Computed properties of Ti2Pd2GaSb (Ama2)

This crystal was derived from Ti2Pd2GaSb (I-42d) by rearranging the Ga and Sb atoms into a pattern of space group Ama2.

How was it computed?
VASP relaxed the cell in HSE06, with PBE PAW potentials (Ti_sv, Ga_d, Pd, Sb_GW), a 450 eV cutoff, Gaussian smearing of 0.02 eV, 25% exact exchange screened at 0.2 1/Å, and energies, forces and stresses corrected to twice the k-points along each axis by r2SCAN's change. A copy was also relaxed with r2SCAN (VASP) and the machine-learned potential PET-OMat-S.

Computing times, on virtual CPUs of a shared Intel Xeon server
Method | k-points | One run
HSE06 (VASP) | 2×2×2 | 43 min on 16 CPUs
r2SCAN (VASP) | 3×3×3 | 4.7 min on 6 CPUs
TASK (VASP) | 3×3×3 | 26 min on 4 CPUs
PET-OMat-S | n/a | under 1 s on 1 CPU
One run is the wall time to compute the 24-atom cell from scratch, at fixed geometry with those k-points, plus any analysis of its bands, orbitals and charges, which differs between methods. Semilocal runs correct the energies, forces and stresses of HSE06 (VASP) for a coarse k-mesh, and a single run's time leaves them out.

Spin-orbit coupling is left out of the properties listed below, though the crystal holds Sb. The HSE06 k-mesh is coarse, which can put its gap about 0.1 eV off.

Where are the atoms?
Orthorhombic, Ama2 (No. 40), with a = 8.532 Å, b = 8.555 Å, c = 12.070 Å
Ti 4b (1/4, 0.239, 0.0120), 4b (1/4, 0.260, 0.4994), 4a (0, 0, 0.2504), 4a (0, 0, 0.7611)
Ga 4b (1/4, 0.248, 0.2555), 4a (0, 0, 0.0066)
Sb 4a (0, 0, 0.5046), 4b (3/4, 0.249, 0.2554)
Pd 4b (1/4, 0.496, 0.1331), 4b (1/4, 0.002, 0.1285), 8c (0.003, 0.255, 0.3808)

What is known of its stability?
At 0 K, PET-OMat-S finds no imaginary vibration at the zone centre.

What does the calculation predict?
Property | Method and value
Band gap (eV) | HSE06 gives 0.89, r2SCAN gives 0.66
Formation energy (eV/atom) | HSE06 gives −0.728, r2SCAN gives −0.667, PET-OMat-S gives −0.584
Volume per atom (Å³) | HSE06 gives 18.35, r2SCAN gives 18.58, PET-OMat-S gives 18.90
Bulk modulus (GPa) | PET-OMat-S gives 125

In HSE06 the valence edge is mainly Ti d; the conduction edge is mainly Ti d and Pd d. G0W0@r2SCAN in the program VASP has no result, as it failed a test of convergence.